Relaxed structures: YScAlInN4

A uniaxial stress strained YScAlInN4 along [001]. Positive strain is tensile. Indices refer to the conventional cell of the ordered crystal (Cm). The atoms and the rest of the lattice relaxed, so that the only stress is the imposed one.

YScAlInN4 (Cm), relaxed in r2SCAN (VASP):
{"group": "Cm", "cell": {"a": 10.61, "b": 3.171, "c": 5.783, "beta": 96.21}, "sites": [["Al", "2a", 0.0124, 0.5, 0.5434], ["In", "2a", 0.2566, 0.5, 0.2694], ["N", "2a", 0.1133, 0, 0.393], ["N", "2a", 0.1213, 0.5, 0.8337], ["N", "2a", 0.3565, 0, 0.0939], ["N", "2a", 0.3873, 0.5, 0.6095], ["Sc", "2a", 0.2513, 0, 0.741], ["Y", "2a", 0.0014, 0, 0.0162]]}

YScAlInN4 (Cm), -2.4% uniaxial strain along [001], relaxed in r2SCAN (VASP):
{"group": "Cm", "cell": {"a": 10.661, "b": 3.196, "c": 5.646, "beta": 97.46}, "sites": [["Al", "2a", 0.0101, 0.5, 0.5357], ["In", "2a", 0.254, 0.5, 0.2607], ["N", "2a", 0.1137, 0, 0.3961], ["N", "2a", 0.1235, 0.5, 0.8397], ["N", "2a", 0.3615, 0, 0.1051], ["N", "2a", 0.3863, 0.5, 0.6107], ["Sc", "2a", 0.2506, 0, 0.7388], ["Y", "2a", 0.0002, 0, 0.0132]]}

YScAlInN4 (Cm), -2.4% uniaxial strain along [001], relaxed in PBE (VASP):
{"group": "Cm", "cell": {"a": 10.71, "b": 3.212, "c": 5.686, "beta": 97.18}, "sites": [["Al", "2a", 0.0103, 0.5, 0.5374], ["In", "2a", 0.2546, 0.5, 0.2614], ["N", "2a", 0.113, 0, 0.3961], ["N", "2a", 0.1233, 0.5, 0.8393], ["N", "2a", 0.3613, 0, 0.1009], ["N", "2a", 0.3861, 0.5, 0.6118], ["Sc", "2a", 0.2507, 0, 0.739], ["Y", "2a", 0.0006, 0, 0.0141]]}

YScAlInN4 (Cm), -1.2% uniaxial strain along [001], relaxed in r2SCAN (VASP):
{"group": "Cm", "cell": {"a": 10.637, "b": 3.183, "c": 5.714, "beta": 96.78}, "sites": [["Al", "2a", 0.0115, 0.5, 0.5404], ["In", "2a", 0.2552, 0.5, 0.265], ["N", "2a", 0.1136, 0, 0.3945], ["N", "2a", 0.1223, 0.5, 0.8368], ["N", "2a", 0.3587, 0, 0.0985], ["N", "2a", 0.387, 0.5, 0.61], ["Sc", "2a", 0.251, 0, 0.7398], ["Y", "2a", 0.0007, 0, 0.0149]]}

YScAlInN4 (Cm), -1.2% uniaxial strain along [001], relaxed in PBE (VASP):
{"group": "Cm", "cell": {"a": 10.685, "b": 3.199, "c": 5.755, "beta": 96.53}, "sites": [["Al", "2a", 0.0115, 0.5, 0.5416], ["In", "2a", 0.2558, 0.5, 0.2659], ["N", "2a", 0.1129, 0, 0.3942], ["N", "2a", 0.1222, 0.5, 0.8363], ["N", "2a", 0.3587, 0, 0.095], ["N", "2a", 0.3867, 0.5, 0.6112], ["Sc", "2a", 0.251, 0, 0.7402], ["Y", "2a", 0.0012, 0, 0.0156]]}

YScAlInN4 (Cm), +1.2% uniaxial strain along [001], relaxed in r2SCAN (VASP):
{"group": "Cm", "cell": {"a": 10.581, "b": 3.16, "c": 5.853, "beta": 95.68}, "sites": [["Al", "2a", 0.013, 0.5, 0.5456], ["In", "2a", 0.2578, 0.5, 0.2735], ["N", "2a", 0.1129, 0, 0.3916], ["N", "2a", 0.1202, 0.5, 0.8307], ["N", "2a", 0.3547, 0, 0.0902], ["N", "2a", 0.3873, 0.5, 0.6089], ["Sc", "2a", 0.2518, 0, 0.7423], ["Y", "2a", 0.0023, 0, 0.0173]]}

YScAlInN4 (Cm), +1.2% uniaxial strain along [001], relaxed in PBE (VASP):
{"group": "Cm", "cell": {"a": 10.628, "b": 3.176, "c": 5.895, "beta": 95.44}, "sites": [["Al", "2a", 0.0129, 0.5, 0.5462], ["In", "2a", 0.2584, 0.5, 0.2745], ["N", "2a", 0.1119, 0, 0.3906], ["N", "2a", 0.1202, 0.5, 0.8303], ["N", "2a", 0.3549, 0, 0.0873], ["N", "2a", 0.3869, 0.5, 0.6101], ["Sc", "2a", 0.252, 0, 0.7431], ["Y", "2a", 0.0028, 0, 0.0179]]}

YScAlInN4 (Cm), +2.4% uniaxial strain along [001], relaxed in r2SCAN (VASP):
{"group": "Cm", "cell": {"a": 10.551, "b": 3.149, "c": 5.922, "beta": 95.2}, "sites": [["Al", "2a", 0.0136, 0.5, 0.5471], ["In", "2a", 0.259, 0.5, 0.2773], ["N", "2a", 0.1123, 0, 0.3902], ["N", "2a", 0.1193, 0.5, 0.8279], ["N", "2a", 0.3531, 0, 0.0872], ["N", "2a", 0.3872, 0.5, 0.6082], ["Sc", "2a", 0.2523, 0, 0.7436], ["Y", "2a", 0.0032, 0, 0.0184]]}

YScAlInN4 (Cm), +2.4% uniaxial strain along [001], relaxed in PBE (VASP):
{"group": "Cm", "cell": {"a": 10.599, "b": 3.165, "c": 5.965, "beta": 94.94}, "sites": [["Al", "2a", 0.0135, 0.5, 0.5477], ["In", "2a", 0.2595, 0.5, 0.2783], ["N", "2a", 0.1111, 0, 0.3888], ["N", "2a", 0.1192, 0.5, 0.8275], ["N", "2a", 0.3534, 0, 0.0844], ["N", "2a", 0.3868, 0.5, 0.6095], ["Sc", "2a", 0.2527, 0, 0.7447], ["Y", "2a", 0.0037, 0, 0.0191]]}

YScAlInN4 (Cm), +2.4% uniaxial strain along [001], other dimensions held, relaxed in r2SCAN (VASP):
{"group": "Cm", "cell": {"a": 10.613, "b": 3.171, "c": 5.922, "beta": 96.36}, "sites": [["Al", "2a", 0.0127, 0.5, 0.5462], ["In", "2a", 0.2592, 0.5, 0.2746], ["N", "2a", 0.1131, 0, 0.3916], ["N", "2a", 0.12, 0.5, 0.8299], ["N", "2a", 0.3548, 0, 0.0899], ["N", "2a", 0.3874, 0.5, 0.6087], ["Sc", "2a", 0.2506, 0, 0.742], ["Y", "2a", 0.0024, 0, 0.0171]]}

YScAlInN4 (Cm), +2.4% uniaxial strain along [001], other dimensions held, relaxed in PBE (VASP):
{"group": "Cm", "cell": {"a": 10.659, "b": 3.187, "c": 5.965, "beta": 96.11}, "sites": [["Al", "2a", 0.0126, 0.5, 0.5469], ["In", "2a", 0.2597, 0.5, 0.2756], ["N", "2a", 0.112, 0, 0.3906], ["N", "2a", 0.1199, 0.5, 0.8295], ["N", "2a", 0.355, 0, 0.0867], ["N", "2a", 0.387, 0.5, 0.6098], ["Sc", "2a", 0.2508, 0, 0.743], ["Y", "2a", 0.003, 0, 0.0178]]}
